Relaxed structures: ZrTiSe4

Biaxial strain was applied to ZrTiSe4 in the (100) plane. Positive strain is tensile. The atoms and the rest of the lattice relaxed, so that the only stress is the imposed one.

ZrTiSe4 (P2/m), -3% biaxial strain in the (100) plane, relaxed in PBE+D3(BJ) (VASP):
{"group": "P2/m", "cell": {"a": 6.015, "b": 3.505, "c": 6.077, "beta": 90.05}, "sites": [["Se", "2m", 0.2753, 0, 0.3215], ["Se", "2n", 0.2653, 0.5, 0.8452], ["Ti", "1a", 0, 0, 0], ["Zr", "1f", 0, 0.5, 0.5]]}

ZrTiSe4 (P2/m), -1.5% biaxial strain in the (100) plane, relaxed in PBE+D3(BJ) (VASP):
{"group": "P2/m", "cell": {"a": 5.972, "b": 3.559, "c": 6.171, "beta": 90.06}, "sites": [["Se", "2m", 0.2729, 0, 0.3215], ["Se", "2n", 0.2633, 0.5, 0.8454], ["Ti", "1a", 0, 0, 0], ["Zr", "1f", 0, 0.5, 0.5]]}

ZrTiSe4 (P2/m), +1.5% biaxial strain in the (100) plane, relaxed in PBE+D3(BJ) (VASP):
{"group": "P2/m", "cell": {"a": 5.884, "b": 3.667, "c": 6.359, "beta": 90.08}, "sites": [["Se", "2m", 0.2684, 0, 0.3213], ["Se", "2n", 0.2594, 0.5, 0.8457], ["Ti", "1a", 0, 0, 0], ["Zr", "1f", 0, 0.5, 0.5]]}

ZrTiSe4 (P2/m), +3% biaxial strain in the (100) plane, relaxed in PBE+D3(BJ) (VASP):
{"group": "P2/m", "cell": {"a": 5.842, "b": 3.721, "c": 6.453, "beta": 90.1}, "sites": [["Se", "2m", 0.2659, 0, 0.3213], ["Se", "2n", 0.2573, 0.5, 0.8457], ["Ti", "1a", 0, 0, 0], ["Zr", "1f", 0, 0.5, 0.5]]}

ZrTiSe4 (P2/m), +3% biaxial strain in the (100) plane, other dimensions held, relaxed in PBE+D3(BJ) (VASP):
{"group": "P2/m", "cell": {"a": 5.928, "b": 3.721, "c": 6.453, "beta": 90.08}, "sites": [["Se", "2m", 0.2628, 0, 0.3213], ["Se", "2n", 0.2543, 0.5, 0.8456], ["Ti", "1a", 0, 0, 0], ["Zr", "1f", 0, 0.5, 0.5]]}
